Cubic V12CdHgGe2 from first principles

V12CdHgGe2 was built from V6HgGe (Pm-3; itself made from V3Ga by substitution) by replacing 50% of the Hg by Cd in an ordered pattern.

How was it computed?
Structure relaxed by PBEsol in the program GPAW. Relaxed separately: the machine-learned potential PET-OMAD-S.

Computing times, on virtual CPUs of a shared server
Method | k-points | One run
PBEsol (GPAW) | 7×7×7 | 5.2 min on 8 CPUs
r2SCAN (VASP) | 7×7×7 | not given
PET-OMAD-S | n/a | under 1 s on 1 CPU
One run is the wall time to compute the 16-atom cell from scratch, at fixed geometry with those k-points, plus any analysis of its bands, orbitals and charges, which differs between methods.

The density of states is a broadened average over interpolated bands, and can be 20% or more from the value at the Fermi level itself. The orbitals' densities at the program's own Fermi level add up to more than the PBEsol density of states. Two such values in three are over 10% too low, and some by half.

Where are the atoms?
Cubic, Fm-3 (No. 202), with a = 9.609 Å
V 48h (0, 0.248, 0.131)
Ge 8c (1/4, 1/4, 1/4)
Cd 4a (0, 0, 0)
Hg 4b (0, 0, 1/2)

What is known of its stability?
At 0 K, PET-OMAD-S finds no imaginary vibration at the zone centre.

What does the calculation predict?
Property | PBEsol | PET-OMAD-S
Formation energy (eV/atom) | −0.060 | −0.073
Volume per atom (Å³) | 13.86 | 13.76
Bulk modulus (GPa) | n/a | 169
Density of states within 0.4 eV of E_F (states/eV per atom) | 1.38 | n/a

It has no band gap in PBEsol, and the states at the Fermi level are mainly V d.